Trigonal K3AgCr2O8 from first principles

This crystal was built from K3NaCr2O8 (P-3m1) by replacing Na by Ag.

VASP relaxed the cell in PBE, with PBE PAW potentials (O, K_sv, Cr_pv, Ag), a 520 eV cutoff, Gaussian smearing of 0.02 eV. That geometry also served for the hybrid PBE0 (VASP). A copy was also relaxed with PBE+U (GPAW; U = 3.7 eV on Cr 3d) and the machine-learned potential MACE-MPA-0.

Computing times, on virtual CPUs of a shared server
Method | k-points | One run
PBE (VASP) | 5×5×3 | not given
PBE+U (GPAW) | 5×5×3 | 2.6 min on 4 CPUs
r2SCAN (VASP) | 5×5×3 | not given
PBE0 (VASP) | 3×3×2 | not given
MACE-MPA-0 | n/a | under 1 s on 1 CPU
One run is the wall time to compute the 14-atom cell from scratch, at fixed geometry with those k-points, plus any analysis of its bands, orbitals and charges, which differs between methods.

The properties listed below are for a state with no moment on Cr.

Property | Method and value
Band gap (eV) | PBE gives 2.28, PBE0 gives 4.34, PBE+U gives 2.56
Formation energy (eV/atom) | PBE gives −1.810
Volume per atom (Å³) | PBE gives 16.74, PBE+U gives 16.78, MACE-MPA-0 gives 17.13
Mean electronic permittivity | PBE gives 3.57
Highest TO phonon at Γ (cm⁻¹) | PBE gives 955, MACE-MPA-0 gives 944

In PBE the gap is nearly direct; the valence edge is mainly Ag d and O p; the conduction edge is mainly Cr d and O p.

At 0 K, PBE finds a vibration that is very soft or unstable.

The crystal is trigonal (P-3m1). Its primitive cell in fractional coordinates:
a, b, c = 5.942, 5.942, 7.665 Å; α, β, γ = 90°, 90°, 120°
O 0.362 0.181 0.7995
O 0.819 0.181 0.7995
O 0.819 0.638 0.7995
O 0.181 0.819 0.2005
O 0.638 0.819 0.2005
O 0.181 0.362 0.2005
O 0.3333 0.6667 0.4899
O 0.6667 0.3333 0.5101
Ag 0 0 0
K 0 0 0.5
K 0.6667 0.3333 0.1668
K 0.3333 0.6667 0.8332
Cr 0.6667 0.3333 0.7237
Cr 0.3333 0.6667 0.2763

Cr has 4 O at 1.64 to 1.67 Å; Ag has 6 O at 2.42 Å.